Relaxed structures: ZrVSi

One point defect at a time was put into ZrVSi: Si vacancy; V vacancy. The perfect cell has 24 atoms. Its lattice was held, and the atoms relaxed.

A neutral Si vacancy in ZrVSi (P4/nmm), 24-atom cell, relaxed in PBE (GPAW):
{"group": "I4mm", "cell": {"a": 7.38, "c": 14.473}, "sites": [["Si", "2a", 0, 0, 0.6239], ["Si", "4b", 0, 0.5, 0.1241], ["Si", "8c", 0.2492, 0.2492, 0.8771], ["V", "8d", 0, 0.2481, 0.0009], ["V", "8d", 0, 0.2512, 0.4997], ["Zr", "2a", 0, 0, 0.3222], ["Zr", "2a", 0, 0, 0.821], ["Zr", "4b", 0, 0.5, 0.3196], ["Zr", "8c", 0.2497, 0.2497, 0.1781]]}

A neutral V vacancy in ZrVSi (P4/nmm), 24-atom cell, relaxed in PBE (GPAW):
{"group": "I-4m2", "cell": {"a": 7.38, "c": 14.473}, "sites": [["Si", "8i", 0, 0.2496, 0.8724], ["Si", "8i", 0, 0.2509, 0.3728], ["V", "2c", 0, 0.5, 0.25], ["V", "4e", 0, 0, 0.2497], ["V", "8h", 0.247, 0.253, 0.75], ["Zr", "8i", 0, 0.2487, 0.0702], ["Zr", "8i", 0, 0.249, 0.5717]]}
